Relaxed structures: Cd2SSe

One point defect at a time was put into Cd2SSe: Se-on-S antisite; Se vacancy. The perfect cell has 28 atoms. Its lattice was held, and the atoms relaxed.

A neutral Se-on-S antisite in Cd2SSe (R3m), 28-atom cell, relaxed in PBE (VASP):
{"group": "R3", "cell": {"a": 11.344, "c": 21.039}, "sites": [["Cd", "3a", 0, 0, 0.1398], ["Cd", "3a", 0, 0, 0.6422], ["Cd", "9b", 0.0481, 0.2377, 0.3136], ["Cd", "9b", 0.0493, 0.2461, 0.8074], ["Cd", "9b", 0.141, 0.7126, 0.1392], ["Cd", "9b", 0.1434, 0.7148, 0.6462], ["S", "9b", 0.0456, 0.2357, 0.4354], ["S", "9b", 0.1435, 0.713, 0.7681], ["Se", "3a", 0, 0, 0.2671], ["Se", "3a", 0, 0, 0.7686], ["Se", "9b", 0.0481, 0.2394, 0.9345], ["Se", "9b", 0.1413, 0.7146, 0.2663]]}

A neutral Se vacancy in Cd2SSe (R3m), 28-atom cell, relaxed in PBE (VASP):
{"group": "R3", "cell": {"a": 11.344, "c": 21.039}, "sites": [["Cd", "3a", 0, 0, 0.2562], ["Cd", "3a", 0, 0, 0.7902], ["Cd", "9b", 0.0332, 0.1761, 0.4555], ["Cd", "9b", 0.0432, 0.2385, 0.951], ["Cd", "9b", 0.1465, 0.717, 0.2869], ["Cd", "9b", 0.1466, 0.7263, 0.785], ["S", "3a", 0, 0, 0.9136], ["S", "9b", 0.0495, 0.2346, 0.5784], ["S", "9b", 0.1413, 0.7157, 0.9101], ["Se", "9b", 0.0615, 0.2561, 0.0792], ["Se", "9b", 0.1473, 0.7338, 0.4141]]}
